Relaxed structures: Hf4Bi2SbAs

In Hf4Bi2SbAs, one As atom in 4 was replaced by Si, P or Ga. All runs used one cell of 32 atoms, in which the atoms and the lattice relaxed.

Hf4Bi2SbAs (P-3m1), relaxed in r2SCAN (VASP):
{"group": "P-3m1", "cell": {"a": 4.027, "c": 13.46}, "sites": [["As", "1b", 0, 0, 0.5], ["Bi", "2d", "1/3", "2/3", 0.2588], ["Hf", "2d", "1/3", "2/3", 0.5976], ["Hf", "2d", "1/3", "2/3", 0.88], ["Sb", "1a", 0, 0, 0]]}

Hf4Bi2SbAs (P-3m1), relaxed in PBEsol (VASP):
{"group": "P-3m1", "cell": {"a": 3.981, "c": 13.445}, "sites": [["As", "1b", 0, 0, 0.5], ["Bi", "2d", "1/3", "2/3", 0.741], ["Hf", "2d", "1/3", "2/3", 0.1198], ["Hf", "2d", "1/3", "2/3", 0.4022], ["Sb", "1a", 0, 0, 0]]}

Si substituting for As in Hf4Bi2SbAs (P-3m1), 1 in 4, relaxed in r2SCAN (VASP):
{"group": "P-3m1", "cell": {"a": 8.04, "c": 13.496}, "sites": [["As", "3f", 0, 0.5, 0.5], ["Bi", "2d", "1/3", "2/3", 0.2614], ["Bi", "6i", 0.1669, 0.3338, 0.7418], ["Hf", "2d", "1/3", "2/3", 0.5982], ["Hf", "2d", "1/3", "2/3", 0.8803], ["Hf", "6i", 0.1612, 0.3224, 0.4027], ["Hf", "6i", 0.1679, 0.3357, 0.121], ["Sb", "1a", 0, 0, 0], ["Sb", "3e", 0, 0.5, 0], ["Si", "1b", 0, 0, 0.5]]}

Si substituting for As in Hf4Bi2SbAs (P-3m1), 1 in 4, relaxed in PBEsol (VASP):
{"group": "P-3m1", "cell": {"a": 7.949, "c": 13.477}, "sites": [["As", "3f", 0, 0.5, 0.5], ["Bi", "2d", "1/3", "2/3", 0.2615], ["Bi", "6i", 0.1668, 0.3336, 0.7414], ["Hf", "2d", "1/3", "2/3", 0.5982], ["Hf", "2d", "1/3", "2/3", 0.8803], ["Hf", "6i", 0.1626, 0.3251, 0.4024], ["Hf", "6i", 0.1676, 0.3353, 0.1207], ["Sb", "1a", 0, 0, 0], ["Sb", "3e", 0, 0.5, 0], ["Si", "1b", 0, 0, 0.5]]}

P substituting for As in Hf4Bi2SbAs (P-3m1), 1 in 4, relaxed in r2SCAN (VASP):
{"group": "P-3m1", "cell": {"a": 8.029, "c": 13.47}, "sites": [["As", "3f", 0, 0.5, 0.5], ["Bi", "2d", "1/3", "2/3", 0.2638], ["Bi", "6i", 0.1667, 0.3335, 0.7416], ["Hf", "2d", "1/3", "2/3", 0.5974], ["Hf", "2d", "1/3", "2/3", 0.8797], ["Hf", "6i", 0.1575, 0.3151, 0.4046], ["Hf", "6i", 0.169, 0.338, 0.1211], ["P", "1b", 0, 0, 0.5], ["Sb", "1a", 0, 0, 0], ["Sb", "3e", 0, 0.5, 0]]}

P substituting for As in Hf4Bi2SbAs (P-3m1), 1 in 4, relaxed in PBEsol (VASP):
{"group": "P-3m1", "cell": {"a": 7.931, "c": 13.468}, "sites": [["As", "3f", 0, 0.5, 0.5], ["Bi", "2d", "1/3", "2/3", 0.2643], ["Bi", "6i", 0.1668, 0.3335, 0.7412], ["Hf", "2d", "1/3", "2/3", 0.5976], ["Hf", "2d", "1/3", "2/3", 0.8798], ["Hf", "6i", 0.1585, 0.317, 0.4045], ["Hf", "6i", 0.1687, 0.3375, 0.1208], ["P", "1b", 0, 0, 0.5], ["Sb", "1a", 0, 0, 0], ["Sb", "3e", 0, 0.5, 0]]}

Ga substituting for As in Hf4Bi2SbAs (P-3m1), 1 in 4, relaxed in r2SCAN (VASP):
{"group": "P-3m1", "cell": {"a": 8.057, "c": 13.488}, "sites": [["As", "3f", 0, 0.5, 0.5], ["Bi", "2d", "1/3", "2/3", 0.2589], ["Bi", "6i", 0.1668, 0.3335, 0.7416], ["Ga", "1b", 0, 0, 0.5], ["Hf", "2d", "1/3", "2/3", 0.5986], ["Hf", "2d", "1/3", "2/3", 0.88], ["Hf", "6i", 0.1661, 0.3322, 0.4006], ["Hf", "6i", 0.1664, 0.3328, 0.1206], ["Sb", "1a", 0, 0, 0], ["Sb", "3e", 0, 0.5, 0]]}

Ga substituting for As in Hf4Bi2SbAs (P-3m1), 1 in 4, relaxed in PBEsol (VASP):
{"group": "P-3m1", "cell": {"a": 7.965, "c": 13.473}, "sites": [["As", "3f", 0, 0.5, 0.5], ["Bi", "2d", "1/3", "2/3", 0.2591], ["Bi", "6i", 0.1667, 0.3334, 0.7412], ["Ga", "1b", 0, 0, 0.5], ["Hf", "2d", "1/3", "2/3", 0.5986], ["Hf", "2d", "1/3", "2/3", 0.8803], ["Hf", "6i", 0.1664, 0.3328, 0.1203], ["Hf", "6i", 0.1667, 0.3333, 0.4006], ["Sb", "1a", 0, 0, 0], ["Sb", "3e", 0, 0.5, 0]]}
